Relaxed structures: InP

Biaxial strain was applied to InP in the (001) plane. Positive strain is tensile. The atoms and the rest of the lattice relaxed, so that the only stress is the imposed one.

InP (F-43m), relaxed in RPBE (Quantum ESPRESSO):
{"group": "F-43m", "cell": {"a": 6.007}, "sites": [["In", "4a", 0, 0, 0], ["P", "4c", 0.25, 0.25, 0.25]]}

InP (F-43m), relaxed in vdW-DF-C09 (SIESTA):
{"group": "F-43m", "cell": {"a": 5.922}, "sites": [["In", "4a", 0, 0, 0], ["P", "4c", 0.25, 0.25, 0.25]]}

InP (F-43m), -1.5% biaxial strain in the (001) plane, relaxed in PBEsol (VASP):
{"group": "I-4m2", "cell": {"a": 4.095, "c": 5.976}, "sites": [["In", "2a", 0, 0, 0], ["P", "2d", 0, 0.5, 0.75]]}

InP (F-43m), -1.5% biaxial strain in the (001) plane, relaxed in RPBE (Quantum ESPRESSO):
{"group": "I-4m2", "cell": {"a": 4.184, "c": 6.097}, "sites": [["In", "2a", 0, 0, 0], ["P", "2d", 0, 0.5, 0.75]]}

InP (F-43m), -1.5% biaxial strain in the (001) plane, relaxed in vdW-DF-C09 (SIESTA):
{"group": "I-4m2", "cell": {"a": 4.125, "c": 6.02}, "sites": [["In", "2a", 0, 0, 0], ["P", "2d", 0, 0.5, 0.75]]}

InP (F-43m), -0.75% biaxial strain in the (001) plane, relaxed in PBEsol (VASP):
{"group": "I-4m2", "cell": {"a": 4.126, "c": 5.928}, "sites": [["In", "2a", 0, 0, 0], ["P", "2d", 0, 0.5, 0.75]]}

InP (F-43m), -0.75% biaxial strain in the (001) plane, relaxed in RPBE (Quantum ESPRESSO):
{"group": "I-4m2", "cell": {"a": 4.216, "c": 6.052}, "sites": [["In", "2a", 0, 0, 0], ["P", "2d", 0, 0.5, 0.75]]}

InP (F-43m), -0.75% biaxial strain in the (001) plane, relaxed in vdW-DF-C09 (SIESTA):
{"group": "I-4m2", "cell": {"a": 4.157, "c": 5.971}, "sites": [["In", "2a", 0, 0, 0], ["P", "2d", 0, 0.5, 0.75]]}

InP (F-43m), +0.75% biaxial strain in the (001) plane, relaxed in PBEsol (VASP):
{"group": "I-4m2", "cell": {"a": 4.188, "c": 5.83}, "sites": [["In", "2a", 0, 0, 0], ["P", "2c", 0, 0.5, 0.25]]}

InP (F-43m), +0.75% biaxial strain in the (001) plane, relaxed in RPBE (Quantum ESPRESSO):
{"group": "I-4m2", "cell": {"a": 4.279, "c": 5.962}, "sites": [["In", "2a", 0, 0, 0], ["P", "2d", 0, 0.5, 0.75]]}

InP (F-43m), +0.75% biaxial strain in the (001) plane, relaxed in vdW-DF-C09 (SIESTA):
{"group": "I-4m2", "cell": {"a": 4.219, "c": 5.873}, "sites": [["In", "2a", 0, 0, 0], ["P", "2d", 0, 0.5, 0.75]]}

InP (F-43m), +1.5% biaxial strain in the (001) plane, relaxed in PBEsol (VASP):
{"group": "I-4m2", "cell": {"a": 4.219, "c": 5.779}, "sites": [["In", "2a", 0, 0, 0], ["P", "2c", 0, 0.5, 0.25]]}

InP (F-43m), +1.5% biaxial strain in the (001) plane, relaxed in RPBE (Quantum ESPRESSO):
{"group": "I-4m2", "cell": {"a": 4.311, "c": 5.916}, "sites": [["In", "2a", 0, 0, 0], ["P", "2d", 0, 0.5, 0.75]]}

InP (F-43m), +1.5% biaxial strain in the (001) plane, relaxed in vdW-DF-C09 (SIESTA):
{"group": "I-4m2", "cell": {"a": 4.251, "c": 5.823}, "sites": [["In", "2a", 0, 0, 0], ["P", "2d", 0, 0.5, 0.75]]}

InP (F-43m), +1.5% biaxial strain in the (001) plane, other dimensions held, relaxed in PBEsol (VASP):
{"group": "I-4m2", "cell": {"a": 4.219, "c": 5.879}, "sites": [["In", "2a", 0, 0, 0], ["P", "2c", 0, 0.5, 0.25]]}

InP (F-43m), +1.5% biaxial strain in the (001) plane, other dimensions held, relaxed in RPBE (Quantum ESPRESSO):
{"group": "I-4m2", "cell": {"a": 4.311, "c": 6.007}, "sites": [["In", "2a", 0, 0, 0], ["P", "2d", 0, 0.5, 0.75]]}

InP (F-43m), +1.5% biaxial strain in the (001) plane, other dimensions held, relaxed in vdW-DF-C09 (SIESTA):
{"group": "I-4m2", "cell": {"a": 4.251, "c": 5.923}, "sites": [["In", "2a", 0, 0, 0], ["P", "2d", 0, 0.5, 0.75]]}
